Relaxed structures: TiReS4

Hydrostatic pressure was applied to TiReS4. The atoms and the lattice relaxed at each pressure.

TiReS4 (P-3m1), spin-polarized, unstable to distortion according to a learned potential, relaxed in rev-vdW-DF2 (VASP):
{"group": "P-3m1", "cell": {"a": 3.293, "c": 23.567}, "sites": [["Re", "2d", "1/3", "2/3", 0.6251], ["S", "2d", "1/3", "2/3", 0.3122], ["S", "2d", "1/3", "2/3", 0.4367], ["S", "2d", "1/3", "2/3", 0.8085], ["S", "2d", "1/3", "2/3", 0.9368], ["Ti", "2d", "1/3", "2/3", 0.1264]]}

TiReS4 (P-3m1), at 1 GPa, spin-polarized, relaxed in rev-vdW-DF2 (VASP):
{"group": "P-3m1", "cell": {"a": 3.28, "c": 23.236}, "sites": [["Re", "2d", "1/3", "2/3", 0.6249], ["S", "2d", "1/3", "2/3", 0.3113], ["S", "2d", "1/3", "2/3", 0.438], ["S", "2d", "1/3", "2/3", 0.8079], ["S", "2d", "1/3", "2/3", 0.938], ["Ti", "2d", "1/3", "2/3", 0.1261]]}

TiReS4 (P-3m1), at 2 GPa, spin-polarized, relaxed in rev-vdW-DF2 (VASP):
{"group": "P-3m1", "cell": {"a": 3.255, "c": 22.999}, "sites": [["Re", "2d", "1/3", "2/3", 0.6248], ["S", "2d", "1/3", "2/3", 0.3099], ["S", "2d", "1/3", "2/3", 0.4398], ["S", "2d", "1/3", "2/3", 0.8073], ["S", "2d", "1/3", "2/3", 0.939], ["Ti", "2d", "1/3", "2/3", 0.1258]]}

TiReS4 (P-3m1), at 3 GPa, spin-polarized, relaxed in rev-vdW-DF2 (VASP):
{"group": "P-3m1", "cell": {"a": 3.242, "c": 22.803}, "sites": [["Re", "2d", "1/3", "2/3", 0.6248], ["S", "2d", "1/3", "2/3", 0.3091], ["S", "2d", "1/3", "2/3", 0.4407], ["S", "2d", "1/3", "2/3", 0.8069], ["S", "2d", "1/3", "2/3", 0.9398], ["Ti", "2d", "1/3", "2/3", 0.1256]]}

TiReS4 (P-3m1), at 4 GPa, spin-polarized, relaxed in rev-vdW-DF2 (VASP):
{"group": "P-3m1", "cell": {"a": 3.229, "c": 22.639}, "sites": [["Re", "2d", "1/3", "2/3", 0.6248], ["S", "2d", "1/3", "2/3", 0.3085], ["S", "2d", "1/3", "2/3", 0.4415], ["S", "2d", "1/3", "2/3", 0.8066], ["S", "2d", "1/3", "2/3", 0.9404], ["Ti", "2d", "1/3", "2/3", 0.1254]]}
